Relaxed structures: AgLiSb2F12

Hydrostatic pressure was applied to AgLiSb2F12. The atoms and the lattice relaxed at each pressure.

AgLiSb2F12 (R-3m), at 2.5 GPa, relaxed in PBEsol (VASP):
{"group": "R-3m", "cell": {"a": 5.51, "c": 29.565}, "sites": [["Ag", "3a", 0, 0, 0], ["F", "18h", 0.0069, 0.5034, 0.8707], ["F", "18h", 0.01, 0.505, 0.3881], ["Li", "3b", 0, 0, 0.5], ["Sb", "6c", 0, 0, 0.2407]]}

AgLiSb2F12 (R-3m), at 5 GPa, relaxed in PBEsol (VASP):
{"group": "R-3m", "cell": {"a": 5.393, "c": 29.499}, "sites": [["Ag", "3a", 0, 0, 0], ["F", "18h", 0.0016, 0.5008, 0.8703], ["F", "18h", 0.0046, 0.5023, 0.3885], ["Li", "3b", 0, 0, 0.5], ["Sb", "6c", 0, 0, 0.2403]]}

AgLiSb2F12 (R-3m), at 7.5 GPa, relaxed in PBEsol (VASP):
{"group": "R-3m", "cell": {"a": 5.301, "c": 29.454}, "sites": [["Ag", "3a", 0, 0, 0], ["F", "18h", 0.0004, 0.5002, 0.3887], ["F", "18h", 0.0022, 0.5011, 0.13], ["Li", "3b", 0, 0, 0.5], ["Sb", "6c", 0, 0, 0.2401]]}

AgLiSb2F12 (R-3m), at 10 GPa, relaxed in PBEsol (VASP):
{"group": "R-3m", "cell": {"a": 5.227, "c": 29.401}, "sites": [["Ag", "3a", 0, 0, 0], ["F", "18h", 0.0028, 0.5014, 0.6111], ["F", "18h", 0.005, 0.5025, 0.1303], ["Li", "3b", 0, 0, 0.5], ["Sb", "6c", 0, 0, 0.2399]]}
